Relaxed structures: SiGe

In SiGe, every Ge atom was replaced by C or Sn. Each began in the structure of SiGe, and the atoms and the lattice relaxed within its symmetry.

SiGe (P-6m2), relaxed in PBEsol (VASP):
{"group": "P-6m2", "cell": {"a": 3.91, "c": 12.826}, "sites": [["Ge", "2g", 0, 0, 0.1552], ["Ge", "2i", "2/3", "1/3", 0.4037], ["Si", "2g", 0, 0, 0.3417], ["Si", "2h", "1/3", "2/3", 0.0922]]}

SiC (P-6m2), relaxed in PBEsol (VASP):
{"group": "P-6m2", "cell": {"a": 3.077, "c": 10.391}, "sites": [["C", "2g", 0, 0, 0.1766], ["C", "2i", "2/3", "1/3", 0.4218], ["Si", "2g", 0, 0, 0.3579], ["Si", "2h", "1/3", "2/3", 0.1151]]}

SiSn (P-6m2), relaxed in PBEsol (VASP):
{"group": "P-6m2", "cell": {"a": 4.229, "c": 13.88}, "sites": [["Si", "2g", 0, 0, 0.3354], ["Si", "2h", "1/3", "2/3", 0.0853], ["Sn", "2g", 0, 0, 0.1488], ["Sn", "2i", "2/3", "1/3", 0.3979]]}
